Relaxed structures: ZrTi2Pt3Si3

Biaxial strain was applied to ZrTi2Pt3Si3 in the (0001) plane. Positive strain is tensile. Indices refer to the conventional cell of the ordered crystal (P3m1). On the cubic axes of the simpler crystal in which Ti and Zr aren't told apart, (0001) is of the type {111}. The atoms and the rest of the lattice relaxed, so that the only stress is the imposed one.

ZrTi2Pt3Si3 (P3m1), relaxed in PBEsol (VASP):
{"group": "P3m1", "cell": {"a": 4.18, "c": 10.284}, "sites": [["Pt", "1a", 0, 0, 0.7588], ["Pt", "1b", "1/3", "2/3", 0.0815], ["Pt", "1c", "2/3", "1/3", 0.4067], ["Si", "1a", 0, 0, 0.0029], ["Si", "1b", "1/3", "2/3", 0.325], ["Si", "1c", "2/3", "1/3", 0.6745], ["Ti", "1b", "1/3", "2/3", 0.8362], ["Ti", "1c", "2/3", "1/3", 0.1631], ["Zr", "1a", 0, 0, 0.5012]]}

ZrTi2Pt3Si3 (P3m1), -2% biaxial strain in the (0001) plane, relaxed in HSE06 (VASP):
{"group": "P3m1", "cell": {"a": 4.104, "c": 10.46}, "sites": [["Pt", "1a", 0, 0, 0.7587], ["Pt", "1b", "1/3", "2/3", 0.081], ["Pt", "1c", "2/3", "1/3", 0.4046], ["Si", "1a", 0, 0, 0.0007], ["Si", "1b", "1/3", "2/3", 0.3226], ["Si", "1c", "2/3", "1/3", 0.6742], ["Ti", "1b", "1/3", "2/3", 0.8395], ["Ti", "1c", "2/3", "1/3", 0.1656], ["Zr", "1a", 0, 0, 0.5032]]}

ZrTi2Pt3Si3 (P3m1), -2% biaxial strain in the (0001) plane, relaxed in PBEsol (VASP):
{"group": "P3m1", "cell": {"a": 4.097, "c": 10.462}, "sites": [["Pt", "1a", 0, 0, 0.7585], ["Pt", "1b", "1/3", "2/3", 0.0809], ["Pt", "1c", "2/3", "1/3", 0.4047], ["Si", "1a", 0, 0, 0.0004], ["Si", "1b", "1/3", "2/3", 0.3222], ["Si", "1c", "2/3", "1/3", 0.6743], ["Ti", "1b", "1/3", "2/3", 0.8395], ["Ti", "1c", "2/3", "1/3", 0.1655], ["Zr", "1a", 0, 0, 0.504]]}

ZrTi2Pt3Si3 (P3m1), -1% biaxial strain in the (0001) plane, relaxed in HSE06 (VASP):
{"group": "P3m1", "cell": {"a": 4.146, "c": 10.374}, "sites": [["Pt", "1a", 0, 0, 0.7589], ["Pt", "1b", "1/3", "2/3", 0.0813], ["Pt", "1c", "2/3", "1/3", 0.4055], ["Si", "1a", 0, 0, 0.0019], ["Si", "1b", "1/3", "2/3", 0.3239], ["Si", "1c", "2/3", "1/3", 0.6742], ["Ti", "1b", "1/3", "2/3", 0.8379], ["Ti", "1c", "2/3", "1/3", 0.1644], ["Zr", "1a", 0, 0, 0.5019]]}

ZrTi2Pt3Si3 (P3m1), -1% biaxial strain in the (0001) plane, relaxed in PBEsol (VASP):
{"group": "P3m1", "cell": {"a": 4.138, "c": 10.37}, "sites": [["Pt", "1a", 0, 0, 0.7586], ["Pt", "1b", "1/3", "2/3", 0.0812], ["Pt", "1c", "2/3", "1/3", 0.4058], ["Si", "1a", 0, 0, 0.0016], ["Si", "1b", "1/3", "2/3", 0.3237], ["Si", "1c", "2/3", "1/3", 0.6744], ["Ti", "1b", "1/3", "2/3", 0.8379], ["Ti", "1c", "2/3", "1/3", 0.1643], ["Zr", "1a", 0, 0, 0.5026]]}

ZrTi2Pt3Si3 (P3m1), +1% biaxial strain in the (0001) plane, relaxed in HSE06 (VASP):
{"group": "P3m1", "cell": {"a": 4.229, "c": 10.218}, "sites": [["Pt", "1a", 0, 0, 0.7592], ["Pt", "1b", "1/3", "2/3", 0.0818], ["Pt", "1c", "2/3", "1/3", 0.4073], ["Si", "1a", 0, 0, 0.0041], ["Si", "1b", "1/3", "2/3", 0.3264], ["Si", "1c", "2/3", "1/3", 0.6743], ["Ti", "1b", "1/3", "2/3", 0.835], ["Ti", "1c", "2/3", "1/3", 0.1623], ["Zr", "1a", 0, 0, 0.4995]]}

ZrTi2Pt3Si3 (P3m1), +1% biaxial strain in the (0001) plane, relaxed in PBEsol (VASP):
{"group": "P3m1", "cell": {"a": 4.222, "c": 10.203}, "sites": [["Pt", "1a", 0, 0, 0.7589], ["Pt", "1b", "1/3", "2/3", 0.0817], ["Pt", "1c", "2/3", "1/3", 0.4077], ["Si", "1a", 0, 0, 0.0041], ["Si", "1b", "1/3", "2/3", 0.3264], ["Si", "1c", "2/3", "1/3", 0.6746], ["Ti", "1b", "1/3", "2/3", 0.8347], ["Ti", "1c", "2/3", "1/3", 0.162], ["Zr", "1a", 0, 0, 0.4999]]}

ZrTi2Pt3Si3 (P3m1), +2% biaxial strain in the (0001) plane, relaxed in HSE06 (VASP):
{"group": "P3m1", "cell": {"a": 4.271, "c": 10.145}, "sites": [["Pt", "1a", 0, 0, 0.7594], ["Pt", "1b", "1/3", "2/3", 0.0821], ["Pt", "1c", "2/3", "1/3", 0.4081], ["Si", "1a", 0, 0, 0.0051], ["Si", "1b", "1/3", "2/3", 0.3276], ["Si", "1c", "2/3", "1/3", 0.6744], ["Ti", "1b", "1/3", "2/3", 0.8336], ["Ti", "1c", "2/3", "1/3", 0.1613], ["Zr", "1a", 0, 0, 0.4984]]}

ZrTi2Pt3Si3 (P3m1), +2% biaxial strain in the (0001) plane, relaxed in PBEsol (VASP):
{"group": "P3m1", "cell": {"a": 4.264, "c": 10.126}, "sites": [["Pt", "1a", 0, 0, 0.7591], ["Pt", "1b", "1/3", "2/3", 0.082], ["Pt", "1c", "2/3", "1/3", 0.4086], ["Si", "1a", 0, 0, 0.0052], ["Si", "1b", "1/3", "2/3", 0.3276], ["Si", "1c", "2/3", "1/3", 0.6748], ["Ti", "1b", "1/3", "2/3", 0.8332], ["Ti", "1c", "2/3", "1/3", 0.1609], ["Zr", "1a", 0, 0, 0.4987]]}

ZrTi2Pt3Si3 (P3m1), +2% biaxial strain in the (0001) plane, other dimensions held, relaxed in HSE06 (VASP):
{"group": "P3m1", "cell": {"a": 4.271, "c": 10.294}, "sites": [["Pt", "1a", 0, 0, 0.7592], ["Pt", "1b", "1/3", "2/3", 0.082], ["Pt", "1c", "2/3", "1/3", 0.4073], ["Si", "1a", 0, 0, 0.004], ["Si", "1b", "1/3", "2/3", 0.3265], ["Si", "1c", "2/3", "1/3", 0.6744], ["Ti", "1b", "1/3", "2/3", 0.8351], ["Ti", "1c", "2/3", "1/3", 0.1624], ["Zr", "1a", 0, 0, 0.4992]]}

ZrTi2Pt3Si3 (P3m1), +2% biaxial strain in the (0001) plane, other dimensions held, relaxed in PBEsol (VASP):
{"group": "P3m1", "cell": {"a": 4.264, "c": 10.284}, "sites": [["Pt", "1a", 0, 0, 0.7588], ["Pt", "1b", "1/3", "2/3", 0.0819], ["Pt", "1c", "2/3", "1/3", 0.4078], ["Si", "1a", 0, 0, 0.0039], ["Si", "1b", "1/3", "2/3", 0.3264], ["Si", "1c", "2/3", "1/3", 0.6748], ["Ti", "1b", "1/3", "2/3", 0.8347], ["Ti", "1c", "2/3", "1/3", 0.1621], ["Zr", "1a", 0, 0, 0.4996]]}
